Relaxed structures: Mg2Ge

Films of Mg2Ge with (111) faces were cut to different thicknesses. Each has the bulk's composition, and bare surfaces. The in-plane lattice was held at the bulk's, and all atoms relaxed.

The (111) surface of Mg2Ge (Fm-3m), 7.3 Å film, relaxed in PBEsol (GPAW):
6
Lattice="4.5031 0 0 -2.2516 3.8998 0 0 0 18.5084" pbc="T T F"
Mg 0 0 6.682
Ge 2.252 1.3 7.335
Mg 0 2.6 8.379
Mg 2.252 1.3 10.129
Ge 0 2.6 11.174
Mg 0 0 11.826

The (111) surface of Mg2Ge (Fm-3m), 11.0 Å film, relaxed in PBEsol (GPAW):
9
Lattice="4.5031 0 0 -2.2516 3.8998 0 0 0 22.1806" pbc="T T F"
Mg 0 0 6.673
Ge 2.252 1.3 7.338
Mg 0 2.6 8.352
Mg 2.252 1.3 10.152
Ge 0 2.6 11.09
Mg 0 0 12.029
Mg 0 2.6 13.829
Ge 0 0 14.843
Mg 2.252 1.3 15.508

The (111) surface of Mg2Ge (Fm-3m), 14.7 Å film, relaxed in PBEsol (GPAW):
12
Lattice="4.5031 0 0 -2.2516 3.8998 0 0 0 25.8529" pbc="T T F"
Mg 0 0 6.668
Ge 2.252 1.3 7.336
Mg 0 2.6 8.349
Mg 2.252 1.3 10.148
Ge 0 2.6 11.091
Mg 0 0 12.004
Mg 0 2.6 13.849
Ge 0 0 14.762
Mg 2.252 1.3 15.705
Mg 0 0 17.503
Ge 2.252 1.3 18.517
Mg 0 2.6 19.185

The (111) surface of Mg2Ge (Fm-3m), 18.4 Å film, relaxed in PBEsol (GPAW):
15
Lattice="4.5031 0 0 -2.2516 3.8998 0 0 0 29.5252" pbc="T T F"
Mg 0 0 6.664
Ge 2.252 1.3 7.333
Mg 0 2.6 8.346
Mg 2.252 1.3 10.144
Ge 0 2.6 11.088
Mg 0 0 12.002
Mg 0 2.6 13.844
Ge 0 0 14.763
Mg 2.252 1.3 15.681
Mg 0 0 17.523
Ge 2.252 1.3 18.437
Mg 0 2.6 19.381
Mg 2.252 1.3 21.179
Ge 0 2.6 22.192
Mg 0 0 22.861
